Relaxed structures: BaSrZr2O6

Biaxial strain was applied to BaSrZr2O6 in the (100) plane. Positive strain is tensile. The atoms and the rest of the lattice relaxed, so that the only stress is the imposed one.

BaSrZr2O6 (Amm2), -2% biaxial strain in the (100) plane, relaxed in PBEsol (VASP):
{"group": "Amm2", "cell": {"a": 8.393, "b": 5.76, "c": 5.776}, "sites": [["Ba", "2a", 0, 0, 0.9958], ["O", "2a", 0, 0, 0.4959], ["O", "2b", 0.5, 0, 0.4963], ["O", "8f", 0.2563, 0.2497, 0.7464], ["Sr", "2b", 0.5, 0, 0.9948], ["Zr", "4c", 0.253, 0, 0.4958]]}

BaSrZr2O6 (Amm2), -1% biaxial strain in the (100) plane, relaxed in PBEsol (VASP):
{"group": "Amm2", "cell": {"a": 8.351, "b": 5.819, "c": 5.835}, "sites": [["Ba", "2a", 0, 0, 0.9998], ["O", "2a", 0, 0, 0.4942], ["O", "2b", 0.5, 0, 0.487], ["O", "8f", 0.2558, 0.2465, 0.2417], ["Sr", "2b", 0.5, 0, 0.0147], ["Zr", "4c", 0.2528, 0, 0.4987]]}

BaSrZr2O6 (Amm2), +1% biaxial strain in the (100) plane, relaxed in PBEsol (VASP):
{"group": "Amm2", "cell": {"a": 8.264, "b": 5.936, "c": 5.953}, "sites": [["Ba", "2a", 0, 0, 0.0054], ["O", "2a", 0, 0, 0.4874], ["O", "2b", 0.5, 0, 0.4752], ["O", "8f", 0.2549, 0.2459, 0.239], ["Sr", "2b", 0.5, 0, 0.0315], ["Zr", "4c", 0.2525, 0, 0.5021]]}

BaSrZr2O6 (Amm2), +2% biaxial strain in the (100) plane, relaxed in PBEsol (VASP):
{"group": "Amm2", "cell": {"a": 8.22, "b": 5.995, "c": 6.012}, "sites": [["Ba", "2a", 0, 0, 0.0103], ["O", "2a", 0, 0, 0.482], ["O", "2b", 0.5, 0, 0.4697], ["O", "8f", 0.2546, 0.2462, 0.2375], ["Sr", "2b", 0.5, 0, 0.0381], ["Zr", "4c", 0.2524, 0, 0.5048]]}

BaSrZr2O6 (Amm2), +2% biaxial strain in the (100) plane, other dimensions held, relaxed in PBEsol (VASP):
{"group": "Amm2", "cell": {"a": 8.309, "b": 5.995, "c": 6.012}, "sites": [["Ba", "2a", 0, 0, 0.0097], ["O", "2a", 0, 0, 0.4851], ["O", "2b", 0.5, 0, 0.4726], ["O", "8f", 0.2545, 0.2453, 0.2363], ["Sr", "2b", 0.5, 0, 0.0397], ["Zr", "4c", 0.2524, 0, 0.5036]]}
